La2Au4GaSb (R-3m)

The starting structure is that of LaAu2Sn (Fm-3m), with Sn replaced by equal parts of Ga and Sb in one ordered arrangement.

Method
PBEsol: plane-wave DFT (VASP), gave the structure
PET-MAD-S 1.6: machine-learned potential, relaxed for itself

Computing times, on virtual CPUs of a shared server
Method | k-points | One run
PBEsol (VASP) | 8×8×8 | 3.1 min on 4 CPUs
PET-MAD-S 1.6 | n/a | under 1 s on 1 CPU
One run is the wall time to compute the 8-atom cell from scratch, at fixed geometry with those k-points, plus any analysis of its bands, orbitals and charges, which differs between methods.

A machine-learned potential finds that this structure, once disturbed, distorts and gains at least 16 meV per atom. The density of states is a broadened average over interpolated bands, and can be 20% or more from the value at the Fermi level itself.

Structure
The crystal is trigonal (R-3m). Its primitive cell in extended XYZ format, in Å:
8
Lattice="-2.5151 0 4.3562 -5.0301 0 0 2.5151 -8.0836 -1.4521" pbc="T T T"
Ga 0 0 0
Sb -2.515 -4.042 1.452
La -5.03 -2.15 2.904
La 0 -5.934 0
Au 0 -2.745 0
Au -2.515 -0.803 1.452
Au -2.515 -7.281 1.452
Au -5.03 -5.339 2.904

Properties
Property | PBEsol | PET-MAD-S 1.6
Formation energy (eV/atom) | −0.674 | −0.721
Volume per atom (Å³) | 22.14 | 23.04
Density of states at E_F (states/eV per atom) | 0.40 | n/a

It has no band gap in PBEsol.

Stability
At 0 K, PET-MAD-S 1.6 finds almost no stiffness against one strain.